Relaxed structures: InGa2N3

One point defect at a time was put into InGa2N3: N vacancy (site 2 of 6); N vacancy (site 3 of 6). The perfect cell has 36 atoms. Its lattice was held, and the atoms relaxed.

A neutral N vacancy (site 2 of 6) in InGa2N3 (P3m1), 36-atom cell, relaxed in PBEsol (VASP):
{"group": "P31m", "cell": {"a": 5.704, "c": 16.223}, "sites": [["Ga", "1a", 0, 0, 0.9916], ["Ga", "2b", "1/3", "2/3", 0.0016], ["Ga", "3c", 0, 0.6578, 0.8434], ["Ga", "3c", 0, 0.6659, 0.4995], ["Ga", "3c", 0, 0.6698, 0.1566], ["In", "1a", 0, 0, 0.3288], ["In", "1a", 0, 0, 0.6697], ["In", "2b", "1/3", "2/3", 0.3271], ["In", "2b", "1/3", "2/3", 0.6713], ["N", "1a", 0, 0, 0.1943], ["N", "1a", 0, 0, 0.5368], ["N", "2b", "1/3", "2/3", 0.192], ["N", "2b", "1/3", "2/3", 0.5379], ["N", "2b", "1/3", "2/3", 0.8814], ["N", "3c", 0, 0.6654, 0.381], ["N", "3c", 0, 0.6689, 0.7265], ["N", "3c", 0, 0.6698, 0.0353]]}

A neutral N vacancy (site 3 of 6) in InGa2N3 (P3m1), 36-atom cell, relaxed in PBEsol (VASP):
{"group": "P31m", "cell": {"a": 5.704, "c": 16.223}, "sites": [["Ga", "1a", 0, 0, 0.1561], ["Ga", "1a", 0, 0, 0.5089], ["Ga", "1a", 0, 0, 0.8427], ["Ga", "2b", "1/3", "2/3", 0.1583], ["Ga", "2b", "1/3", "2/3", 0.4965], ["Ga", "2b", "1/3", "2/3", 0.8432], ["Ga", "3c", 0, 0.3338, 0.0002], ["In", "3c", 0, 0.3026, 0.3288], ["In", "3c", 0, 0.335, 0.6713], ["N", "1a", 0, 0, 0.0364], ["N", "1a", 0, 0, 0.7233], ["N", "2b", "1/3", "2/3", 0.0377], ["N", "2b", "1/3", "2/3", 0.3774], ["N", "2b", "1/3", "2/3", 0.7243], ["N", "3c", 0, 0.3327, 0.1943], ["N", "3c", 0, 0.3333, 0.8799], ["N", "3c", 0, 0.3336, 0.5343]]}
